Computed properties of TiTaCr4 (F-43m)

The starting structure is a calculated one from the Open Quantum Materials Database.

How was it computed?
r2SCAN: meta-GGA DFT (our DFT code), gave the structure
HSE06: hybrid DFT (our DFT code), relaxed for itself
PBEsol: plane-wave DFT (our DFT code), relaxed for itself
HSE03+SOC: hybrid DFT (our DFT code), relaxed for itself

Computing times, on virtual CPUs of a shared AMD EPYC server
Method | k-points | One run
r2SCAN (our DFT code) | 9×9×9 | 44 s on 1 CPU
r2SCAN (VASP) | 9×9×9 | not given
PBEsol (our DFT code) | 9×9×9 | 21 s on 1 CPU
r2SCAN+rVV10 (our DFT code) | 9×9×9 | 22 s on 1 CPU
SCAN+rVV10 (VASP) | 9×9×9 | not given
HSE06 (our DFT code) | 7×7×7 | 44 s on 4 CPUs
HSE03+SOC (our DFT code) | 7×7×7 | 4.2 min on 12 CPUs
PBEsol+DMFT (w2dynamics) | 10×10×10 | not given
One run is the wall time to compute the 6-atom cell from scratch, at fixed geometry with those k-points, plus any analysis of its bands, orbitals and charges, which differs between methods. DMFT's k-points and times are for primitive cells, which can have fewer atoms, and one run covers its bands and all the iterations of its loop.

The properties listed below are for a state with no moment on Cr. HSE06 tends to make a metal's bands too wide and its moments too large, so a GGA is often nearer to measurement. HSE03+SOC tends to make a metal's bands too wide and its moments too large, so a GGA is often nearer to measurement. HSE03 is the screened hybrid HSE with about the range that was first printed for it, which is shorter than HSE06's. The density of states is a broadened average over interpolated bands, and can be 20% or more from the value at the Fermi level itself.

Where are the atoms?
{"space_group": "F-43m (No. 216)", "abc_angstrom": [6.856, 6.856, 6.856], "angles": [90, 90, 90], "sites": [["Ti", "4a", 0, 0, 0], ["Cr", "16e", 0.1251, 0.1251, 0.6251], ["Ta", "4c", 0.25, 0.25, 0.25]]}

What does the calculation predict?
Property | r2SCAN | HSE06 | PBEsol | HSE03+SOC
Formation energy (eV/atom) | 0.047 | 0.580 | −0.136 | n/a
Volume per atom (Å³) | 13.43 | 13.19 | 13.19 | 13.22
Bulk modulus (GPa) | n/a | 255 | 239 | n/a
Density of states at E_F (states/eV per atom) | 0.56 | 0.40 | 0.63 | 0.44
Shear modulus (GPa) | n/a | 86 | 90 | n/a
Debye temperature from elasticity (K) | n/a | 434 | 444 | n/a
Highest phonon at Γ (cm⁻¹) | 420 | 424 | 429 | n/a

It has no band gap in r2SCAN, and the states at the Fermi level are mainly Cr d. It has none in HSE06 or HSE03+SOC either. The machine-learned potential MACE-MPA-0 disagrees on the shear modulus, giving 61 GPa. Dynamical mean-field theory (PBEsol+DMFT in w2dynamics; U = 4.5 eV and J = 0.7 eV on Cr d; U = 3.7 eV and J = 0.57 eV on Ti d) describes the paramagnet at 600 K. Such results depend on U and J. The paramagnet is a Fermi liquid. It has a mass enhancement of 1.2 and no large unscreened d moment.

What is known of its stability?
At 0 K, r2SCAN finds no imaginary vibration at the zone centre. In r2SCAN it is unstable against its elements.